Crystal record: CoPt3Ni3 (R3m)

The starting structure is that of Ni (Fm-3m), with 1/7 of the Ni replaced by Co and 3/7 of the Ni replaced by Pt in one ordered arrangement.

We optimised the atoms and lattice with plane-wave PBEsol in our DFT code, keeping the symmetry. We then ran r2SCAN (VASP) on the result. For comparison we relaxed it with the machine-learned potential PET-OMat-S.

Computing times, on virtual CPUs of a shared AMD EPYC server
Method | k-points | One run
PBEsol (our DFT code) | 17×17×17 | 2.2 min on 6 CPUs
r2SCAN (VASP) | 17×17×17 | not given
PET-OMat-S | n/a | under 1 s on 1 CPU
PBEsol+DMFT (w2dynamics) | 14×14×14 | not given
One run is the wall time to compute the 7-atom cell from scratch, at fixed geometry with those k-points, plus any analysis of its bands, orbitals and charges, which differs between methods. DMFT's k-points and times are for primitive cells, which can have fewer atoms, and one run covers its bands and all the iterations of its loop.

The density of states is a broadened average over interpolated bands, and can be 20% or more from the value at the Fermi level itself. Bulk CoPt3Ni3 was computed with parallel spins. At its relaxed geometry under PBEsol, the lower of two antiparallel starts ends within 15 meV per magnetic atom, so the true order is left open.

The crystal is trigonal, R3m (No. 160, hexagonal axes), with a = 2.648 Å, c = 44.072 Å. Its sites are Co 3a (0, 0, 0.8612); Ni 3a (0, 0, 0.0011), 3a (0, 0, 0.5705), 3a (0, 0, 0.7100); Pt 3a (0, 0, 0.2860), 3a (0, 0, 0.1467), 3a (0, 0, 0.4246).

Property | Method and value
Formation energy (eV/atom) | PBEsol gives 0.014, PET-OMat-S gives −0.006
Spin moment per atom (μB) | PBEsol gives 0.66, r2SCAN gives 0.72
Volume per atom (Å³) | PBEsol gives 12.75, PET-OMat-S gives 13.20
Bulk modulus (GPa) | PET-OMat-S gives 214
Density of states at E_F (states/eV per atom) | PBEsol gives 1.33, r2SCAN gives 0.90
Highest phonon at Γ (cm⁻¹) | PBEsol gives 285, PET-OMat-S gives 271

It has no band gap in PBEsol, and the states at the Fermi level are mainly Ni d and Pt d. Dynamical mean-field theory (PBEsol+DMFT in w2dynamics; U = 7.3 eV and J = 0.88 eV on Co d; U = 8.5 eV and J = 0.93 eV on Ni d) describes the paramagnet at 600 K. Such results depend on U and J. The paramagnet is a metal whose quasiparticles are damped, so its mass enhancement is rough. It has a mass enhancement of 2.5 and unscreened d moments of up to 1.4 μB.

At 0 K, PBEsol finds no imaginary vibration at the zone centre.